Relaxed structures: Na2MgHgF6

A uniaxial stress strained Na2MgHgF6 along [1-100]. Positive strain is tensile. The atoms and the rest of the lattice relaxed, so that the only stress is the imposed one.

Na2MgHgF6 (R3), relaxed in PBEsol (our DFT code):
{"group": "R3", "cell": {"a": 5.641, "c": 14.599}, "sites": [["F", "9b", 0.0165, 0.2842, 0.3816], ["F", "9b", 0.0522, 0.711, 0.8916], ["Hg", "3a", 0, 0, 0.7863], ["Mg", "3a", 0, 0, 0.2926], ["Na", "3a", 0, 0, 0.0003], ["Na", "3a", 0, 0, 0.5068]]}

Na2MgHgF6 (R3), relaxed in LDA (SIESTA):
{"group": "R3", "cell": {"a": 5.562, "c": 14.171}, "sites": [["F", "9b", 0.0028, 0.2758, 0.3837], ["F", "9b", 0.0443, 0.7077, 0.8919], ["Hg", "3a", 0, 0, 0.7826], ["Mg", "3a", 0, 0, 0.2913], ["Na", "3a", 0, 0, 0.5066], ["Na", "3a", 0, 0, 0.9984]]}

Na2MgHgF6 (R3), -1% uniaxial strain along [1-100], relaxed in r2SCAN (our DFT code):
10
Lattice="-1.6063 -4.8594 -2.8124 3.2103 -4.8629 0.0073 -1.6064 -4.8679 2.827" pbc="T T T"
F -0.039 -8.149 -2.121
F 1.306 -5.577 -0.817
F -1.363 -5.573 -0.731
Na 0.006 -14.562 0.025
Hg -0.008 -11.46 0.021
Na 0.002 -7.377 0.007
Mg -0.004 -4.276 0.005
F -1.806 -8.157 1.124
F 1.841 -8.157 1.054
F 0.052 -5.58 1.551

Na2MgHgF6 (R3), -1% uniaxial strain along [1-100], relaxed in PBEsol (our DFT code):
10
Lattice="-1.6121 -4.8822 -2.8246 3.2239 -4.8858 0.0063 -1.6123 -4.8896 2.8375" pbc="T T T"
F -0.036 -8.181 -2.143
F 1.3 -5.593 -0.845
F -1.382 -5.59 -0.712
Hg -0.006 -11.529 0.019
Na -3.216 -9.768 0.016
Na 0.003 -7.422 0.007
Mg -0.003 -4.292 0.004
F -1.824 -8.187 1.131
F 1.86 -8.189 1.063
F 0.079 -5.597 1.558

Na2MgHgF6 (R3), -1% uniaxial strain along [1-100], relaxed in LDA (SIESTA):
10
Lattice="-1.5928 -4.7399 -2.785 3.1762 -4.7407 0.007 -1.593 -4.7479 2.7992" pbc="T T T"
F -0.021 -7.946 -2.081
F -1.325 -5.456 -0.756
F 1.305 -5.459 -0.772
Na -0.001 -14.198 0.023
Hg -0.014 -11.139 0.021
Na -0.002 -7.202 0.007
Mg -0.006 -4.147 0.005
F -1.788 -7.951 1.083
F 1.791 -7.952 1.057
F 0.009 -5.464 1.528

Na2MgHgF6 (R3), -0.5% uniaxial strain along [1-100], relaxed in r2SCAN (our DFT code):
10
Lattice="-1.6139 -4.852 -2.8107 3.2271 -4.8538 0.0035 -1.614 -4.8562 2.8179" pbc="T T T"
F -0.039 -8.135 -2.126
F 1.31 -5.566 -0.819
F -1.366 -5.564 -0.729
Na 0.003 -14.539 0.012
Hg -0.004 -11.436 0.011
Na 0.001 -7.365 0.004
Mg -0.002 -4.267 0.002
F 1.854 -8.139 1.042
F -1.816 -8.139 1.112
F 0.053 -5.567 1.55

Na2MgHgF6 (R3), -0.5% uniaxial strain along [1-100], relaxed in PBEsol (our DFT code):
10
Lattice="-1.6203 -4.8743 -2.8225 3.2401 -4.8759 0.003 -1.6205 -4.878 2.8289" pbc="T T T"
F -0.037 -8.165 -2.148
F 1.303 -5.582 -0.847
F -1.385 -5.581 -0.71
Hg -0.003 -11.504 0.009
Na -3.237 -9.753 0.008
Na 0.001 -7.41 0.003
Mg -0.002 -4.282 0.002
F -1.835 -8.169 1.12
F 1.871 -8.169 1.053
F 0.08 -5.584 1.558

Na2MgHgF6 (R3), -0.5% uniaxial strain along [1-100], relaxed in LDA (SIESTA):
10
Lattice="-1.5996 -4.7313 -2.7834 3.1936 -4.7314 0.0035 -1.5995 -4.7352 2.7901" pbc="T T T"
F -0.019 -7.929 -2.087
F -1.327 -5.446 -0.754
F 1.31 -5.448 -0.773
Na -0.001 -14.172 0.012
Hg -0.007 -11.113 0.01
Na -0.002 -7.189 0.003
Mg -0.003 -4.137 0.002
F 1.805 -7.932 1.044
F -1.796 -7.933 1.071
F 0.011 -5.45 1.527

Na2MgHgF6 (R3), +0.5% uniaxial strain along [1-100], relaxed in r2SCAN (our DFT code):
10
Lattice="-1.6292 -4.8364 -2.807 3.2605 -4.8351 -0.0035 -1.6291 -4.8323 2.7998" pbc="T T T"
F -0.04 -8.105 -2.136
F 1.318 -5.544 -0.823
F -1.371 -5.545 -0.726
Na -0.002 -14.489 -0.012
Hg 0.005 -11.386 -0.01
Na 0 -7.342 -0.003
Mg 0.002 -4.247 -0.002
F 1.879 -8.101 1.02
F -1.835 -8.101 1.089
F 0.056 -5.542 1.547

Na2MgHgF6 (R3), +0.5% uniaxial strain along [1-100], relaxed in PBEsol (our DFT code):
10
Lattice="-1.6363 -4.8587 -2.8181 3.2732 -4.8571 -0.0031 -1.6362 -4.855 2.8117" pbc="T T T"
F -0.039 -8.135 -2.157
F 1.312 -5.561 -0.85
F -1.391 -5.562 -0.706
Hg 0.003 -11.455 -0.009
Na -0.001 -7.387 -0.003
Na 3.269 -4.866 -0.005
Mg 0.002 -4.262 -0.002
F 1.895 -8.131 1.033
F -1.855 -8.132 1.099
F 0.082 -5.559 1.555

Na2MgHgF6 (R3), +0.5% uniaxial strain along [1-100], relaxed in LDA (SIESTA):
10
Lattice="-1.6121 -4.7157 -2.7785 3.2292 -4.7154 -0.0035 -1.6121 -4.7117 2.7714" pbc="T T T"
F -0.013 -7.9 -2.096
F 1.32 -5.426 -0.776
F -1.33 -5.429 -0.749
Na 0.001 -14.124 -0.012
Hg 0.007 -11.066 -0.011
Na 0.001 -7.167 -0.003
Mg 0.003 -4.118 -0.002
F -1.811 -7.897 1.047
F 1.833 -7.898 1.02
F 0.016 -5.425 1.525

Na2MgHgF6 (R3), +1% uniaxial strain along [1-100], relaxed in r2SCAN (our DFT code):
10
Lattice="-1.6366 -4.829 -2.805 3.2773 -4.8262 -0.0071 -1.6367 -4.8207 2.7908" pbc="T T T"
F -0.04 -8.091 -2.141
F 1.322 -5.533 -0.826
F -1.373 -5.536 -0.724
Hg 0.009 -11.362 -0.021
Na -0.001 -7.331 -0.007
Mg 0.004 -4.237 -0.005
F 1.891 -8.083 1.009
F -1.845 -8.082 1.077
F 0.058 -5.53 1.546
Na 1.633 -9.637 2.78

Na2MgHgF6 (R3), +1% uniaxial strain along [1-100], relaxed in PBEsol (our DFT code):
10
Lattice="-1.6442 -4.8513 -2.8157 3.2897 -4.8481 -0.0062 -1.6441 -4.844 2.803" pbc="T T T"
F -0.04 -8.121 -2.161
F 1.316 -5.55 -0.851
F -1.394 -5.553 -0.704
Hg 0.007 -11.431 -0.019
Na -0.003 -7.376 -0.006
Na 3.282 -4.862 -0.009
Mg 0.003 -4.253 -0.004
F 1.907 -8.113 1.023
F -1.865 -8.114 1.088
F 0.083 -5.547 1.554

Na2MgHgF6 (R3), +1% uniaxial strain along [1-100], relaxed in LDA (SIESTA):
10
Lattice="-1.6186 -4.708 -2.776 3.2469 -4.7074 -0.007 -1.6185 -4.7 2.7618" pbc="T T T"
F -0.011 -7.886 -2.101
F 1.326 -5.416 -0.778
F -1.332 -5.42 -0.747
Hg 0.014 -11.043 -0.021
Na 0.003 -7.156 -0.006
Mg 0.006 -4.108 -0.005
F -1.819 -7.879 1.035
F 1.847 -7.881 1.008
F 0.019 -5.413 1.524
Na 1.62 -9.393 2.752

Na2MgHgF6 (R3), +1% uniaxial strain along [1-100], other dimensions held, relaxed in r2SCAN (our DFT code):
10
Lattice="-1.638 -4.8436 -2.809 3.276 -4.8436 0 -1.638 -4.8436 2.809" pbc="T T T"
F -0.042 -8.117 -2.141
F 1.319 -5.552 -0.826
F -1.38 -5.554 -0.716
Hg 0.004 -11.411 -0.003
Na -0.003 -7.357 0.003
Mg 0.002 -4.255 0.001
F 1.891 -8.115 1.029
F -1.85 -8.116 1.099
F 0.064 -5.549 1.555
Na 1.633 -9.679 2.807

Na2MgHgF6 (R3), +1% uniaxial strain along [1-100], other dimensions held, relaxed in PBEsol (our DFT code):
10
Lattice="-1.6446 -4.8664 -2.8203 3.2892 -4.8664 0 -1.6446 -4.8664 2.8203" pbc="T T T"
F -0.041 -8.149 -2.162
F 1.313 -5.57 -0.853
F -1.4 -5.571 -0.697
Hg 0.004 -11.48 -0.003
Na -0.003 -7.402 0.002
Mg 0.002 -4.271 0.001
Na -0.005 -0.014 -0.002
F 1.909 -8.147 1.042
F -1.869 -8.147 1.109
F 0.09 -5.567 1.563

Na2MgHgF6 (R3), +1% uniaxial strain along [1-100], other dimensions held, relaxed in LDA (SIESTA):
10
Lattice="-1.6218 -4.7228 -2.7813 3.2436 -4.7228 0 -1.6218 -4.7228 2.7813" pbc="T T T"
F -0.018 -7.91 -2.102
F 1.321 -5.434 -0.779
F -1.342 -5.436 -0.739
Hg 0.005 -11.091 -0.003
Na -0.002 -7.18 0.003
Mg 0.002 -4.126 0.001
F 1.842 -7.912 1.028
F -1.826 -7.912 1.058
F 0.024 -5.431 1.535
Na 1.616 -9.434 2.78
